Computed properties of Cs2AgPBr6 (P4/mmm)

This crystal was built from Cs2AuSbI6 (P4/mmm; itself made from CsPbCl3 by substitution) by replacing Sb by P, then replacing I by Br, then replacing Au by Ag.

Method
We optimised the atoms and lattice with plane-wave r2SCAN in our DFT code, keeping the symmetry. For comparison we relaxed it with PBEsol (our DFT code) and the machine-learned potential SevenNet-l3i5.

Computing times, on virtual CPUs of a shared Intel Xeon (Granite Rapids) server
Method | k-points | One run
r2SCAN (our DFT code) | 6×6×3 | 97 s on 1 CPU
r2SCAN (VASP) | 6×6×3 | not given
PBEsol (our DFT code) | 6×6×3 | 56 s on 1 CPU
SevenNet-l3i5 | n/a | under 1 s on 1 CPU
One run is the wall time to compute the 10-atom cell from scratch, at fixed geometry with those k-points, plus any analysis of its bands, orbitals and charges, which differs between methods.

A machine-learned potential finds that this structure, once disturbed, distorts and gains at least 39 meV per atom. The formation energy's elemental references include the Br2 molecule and orthorhombic P. The density of states is a broadened average over interpolated bands, and can be 20% or more from the value at the Fermi level itself.

Properties
Property | Method and value
Formation energy (eV/atom) | r2SCAN gives −1.155, PBEsol gives −1.063, SevenNet-l3i5 gives −0.985
Volume per atom (Å³) | r2SCAN gives 31.94, PBEsol gives 30.39, SevenNet-l3i5 gives 33.09
Bulk modulus (GPa) | SevenNet-l3i5 gives 23
Density of states at E_F (states/eV per atom) | r2SCAN gives 0.15, PBEsol gives 0.14

It has no band gap in r2SCAN, and the states at the Fermi level are mainly P p and Br p.

Stability
At 0 K, SevenNet-l3i5 finds it unstable, with imaginary vibration at the zone centre (down to 239i cm⁻¹).

Structure
The crystal is tetragonal (P4/mmm). Its primitive cell in POSCAR format:
Cs2AgPBr6
1.0
5.3211 0 0
0 5.3211 0
0 0 11.2806
P Br Cs Ag
1 6 2 1
Direct
0.5 0.5 0.5
0.5 0.5 0.726
0 0.5 0
0.5 0 0
0.5 0.5 0.274
0 0.5 0.5
0.5 0 0.5
0 0 0.7593
0 0 0.2407
0.5 0.5 0